Relaxed structures: MoW3S8

In MoW3S8, one W atom in 6 (site 1 of 2) was replaced by V or Re. All runs used one cell of 24 atoms, in which the atoms and the lattice relaxed.

V substituting for W (site 1 of 2) in MoW3S8 (Imm2), 1 in 6, relaxed in PBE+D3(BJ):
24
Lattice="-6.3146 0 0 -3.1573 -5.47 0 1.5787 -2.735 11.9524" pbc="T T T"
S -7.893 -4.559 1.433
S -4.736 -4.597 1.466
S -6.346 -1.804 1.465
S -3.126 -1.804 1.465
Mo -6.313 -3.649 2.988
Mo -3.159 -3.649 2.988
W -4.736 -0.91 2.988
V -1.579 -0.909 2.988
S -4.736 -4.597 4.51
S -1.579 -4.559 4.544
S -3.126 -1.804 4.511
S -0.031 -1.804 4.511
S -7.893 -6.384 7.392
S -4.737 -6.382 7.395
S -6.313 -3.646 7.391
S -3.159 -3.645 7.392
W -6.315 -7.293 8.966
W -3.157 -7.293 8.964
W -4.736 -4.558 8.964
W -1.579 -4.558 8.962
S -4.734 -6.381 10.538
S -1.58 -6.38 10.537
S -3.157 -3.649 10.536
S -0.001 -3.647 10.534

Re substituting for W (site 1 of 2) in MoW3S8 (Imm2), 1 in 6, relaxed in PBE+D3(BJ):
24
Lattice="-6.2979 -0.0093 0 -3.157 -5.458 0 1.5705 -2.7244 12.1192" pbc="T T T"
S -3.175 -1.82 1.405
S -4.704 -4.589 1.497
S -7.864 -4.548 1.46
S -6.308 -1.804 1.482
Mo -6.296 -3.643 3.03
Mo -3.121 -3.579 3.03
Re -1.662 -0.985 3.03
W -4.686 -0.906 3.03
S -4.704 -4.589 4.563
S -1.566 -4.539 4.599
S -0.01 -1.795 4.578
S -3.175 -1.82 4.654
S -7.884 -6.373 7.513
S -4.734 -6.369 7.513
S -6.304 -3.644 7.51
S -3.156 -3.64 7.512
W -6.309 -7.279 9.088
W -3.16 -7.275 9.09
W -4.731 -4.551 9.089
W -1.581 -4.546 9.09
S -4.733 -6.368 10.668
S -1.586 -6.364 10.667
S -3.157 -3.639 10.666
S -0.007 -3.635 10.666
